Crystal record: LaErLi2Si2 (P-3m1)

LaErLi2Si2 was modelled from LaYCu2Si2 (P-3m1) by replacing Y by Er, then replacing Cu by Li.

The geometry is from PBEsol (420 eV cutoff) under symmetry constraints. Single-point runs followed with the hybrid HSE06. Values from the machine-learned potential PET-OMat-S follow a separate relaxation.

Computing times, on virtual CPUs of a shared AMD EPYC server
Method | k-points | One run
PBEsol | 11×11×5 | 54 s on 2 CPUs
r2SCAN | 11×11×5 | 63 s on 2 CPUs
HSE06 | 9×9×4 | 5.3 min on 8 CPUs
HISS | 9×9×4 | 6.9 min on 8 CPUs
PET-OMat-S | n/a | under 1 s on 1 CPU
One run is the wall time to compute the 6-atom cell from scratch, at fixed geometry with those k-points, plus any analysis of its bands, orbitals and charges, which differs between methods.

PBEsol: Without U the 4f levels lie too near the Fermi level. HSE06: An open 4f shell can settle in one of several states, which need not be the lowest. HSE06 tends to make a metal's bands too wide and its moments too large, so a GGA is often nearer to measurement. Bulk LaErLi2Si2 was computed with parallel spins. At its relaxed geometry under PBEsol, the lower of two antiparallel starts ends within 15 meV per magnetic atom, so the true order is left open. The k-mesh alone can make changes of about 3% in the density of states, so its trend here is hardly resolved.

data_LaErLi2Si2
_symmetry_space_group_name_H-M 'P-3m1'
_symmetry_Int_Tables_number 164
_cell_length_a 4.43
_cell_length_b 4.43
_cell_length_c 7.314
_cell_angle_alpha 90
_cell_angle_beta 90
_cell_angle_gamma 120
loop_
_atom_site_label
_atom_site_fract_x
_atom_site_fract_y
_atom_site_fract_z
Si1 0.6667 0.3333 0.269
Li1 0.3333 0.6667 0.3008
Er1 0 0 0.5
La1 0 0 0

Method | Formation energy (eV/atom) | Spin moment per atom (μB) | Volume per atom (Å³) | Bulk modulus (GPa)
PBEsol | −0.538 | 0.47 | 20.72 | n/a
HSE06 | n/a | 0.51 | n/a | n/a
PET-OMat-S | −0.559 | n/a | 21.04 | 60

It has no band gap in PBEsol, and the states at the Fermi level are mainly Er f. It has none in HSE06 or HISS either.

At 0 K, PET-OMat-S finds no imaginary vibration in a supercell of 24 atoms.